Crystal record: Zr8Ag4Zn3Hg (Immm)

Zr8Ag4Zn3Hg was built from Zr2AuZn (I4/mmm) by replacing 25% of the Zn by Hg in an ordered pattern, then replacing Au by Ag.

Method
The geometry is from PBEsol (VASP, 500 eV cutoff) under symmetry constraints. Values from the machine-learned potential MACE-MPA-0 follow a separate relaxation.

Computing times, on virtual CPUs of a shared Intel Xeon server
Method | k-points | One run
PBEsol (VASP) | 5×5×5 | 3.8 min on 4 CPUs
MACE-MPA-0 | n/a | under 1 s on 1 CPU
One run is the wall time to compute the 16-atom cell from scratch, at fixed geometry with those k-points, plus any analysis of its bands, orbitals and charges, which differs between methods.

The density of states is a broadened average over interpolated bands, and can be 20% or more from the value at the Fermi level itself.

Structure
The crystal is orthorhombic (Immm). Its primitive cell in POSCAR format:
Zr8Ag4Zn3Hg
1.0
4.2466 4.2466 0
-2.0956 6.3422 4.1862
2.0956 -6.3422 4.1862
Hg Zn Zr Ag
1 3 8 4
Direct
0 0.5 0.5
0.2545 0.7455 0.2545
0.5 0 0
0.7455 0.2545 0.7455
0.1259 0.3708 0.119
0.3777 0.6292 0.881
0.6223 0.881 0.6292
0.8741 0.119 0.3708
0.3777 0.119 0.3708
0.6223 0.3708 0.119
0.8741 0.6292 0.881
0.1259 0.881 0.6292
0 0 0
0.2495 0.2505 0.7495
0.5 0.5 0.5
0.7505 0.7495 0.2505

Properties
Method | Formation energy (eV/atom) | Volume per atom (Å³) | Bulk modulus (GPa) | Density of states within 0.4 eV of E_F (states/eV per atom)
PBEsol | −0.161 | 18.75 | n/a | 0.94
MACE-MPA-0 | −0.118 | 19.81 | 98 | n/a

It has no band gap in PBEsol, and the states at the Fermi level are mainly Zr d.

Stability
At 0 K, MACE-MPA-0 finds no imaginary vibration in a supercell of 32 atoms.